Relaxed structures: KLaHf2O6

In KLaHf2O6 at 8 GPa, every La atom was replaced by Sc, Lu or Bi. Each began in the structure of KLaHf2O6, and the atoms and the lattice relaxed at 8 GPa within its symmetry.

KScHf2O6 (Amm2), at 8 GPa, relaxed in PBEsol (VASP):
{"group": "Amm2", "cell": {"a": 8.041, "b": 5.564, "c": 5.765}, "sites": [["Hf", "4c", 0.2513, 0, 0.5], ["K", "2b", 0.5, 0, 0.9962], ["O", "2a", 0, 0, 0.5369], ["O", "2b", 0.5, 0, 0.5051], ["O", "8f", 0.2127, 0.2273, 0.7851], ["Sc", "2a", 0, 0, 0.8789]]}

KLuHf2O6 (Amm2), at 8 GPa, relaxed in PBEsol (VASP):
{"group": "Amm2", "cell": {"a": 8.064, "b": 5.595, "c": 5.73}, "sites": [["Hf", "4c", 0.2517, 0, 0.4995], ["K", "2b", 0.5, 0, 0.9974], ["Lu", "2a", 0, 0, 0.9153], ["O", "2a", 0, 0, 0.5342], ["O", "2b", 0.5, 0, 0.5064], ["O", "8f", 0.2147, 0.2335, 0.7764]]}

KBiHf2O6 (Amm2), at 8 GPa, relaxed in PBEsol (VASP):
{"group": "Amm2", "cell": {"a": 8.119, "b": 5.67, "c": 5.764}, "sites": [["Bi", "2a", 0, 0, 0.9188], ["Hf", "4c", 0.2554, 0, 0.4982], ["K", "2b", 0.5, 0, 0.9973], ["O", "2a", 0, 0, 0.5383], ["O", "2b", 0.5, 0, 0.5063], ["O", "8f", 0.2254, 0.2345, 0.7752]]}
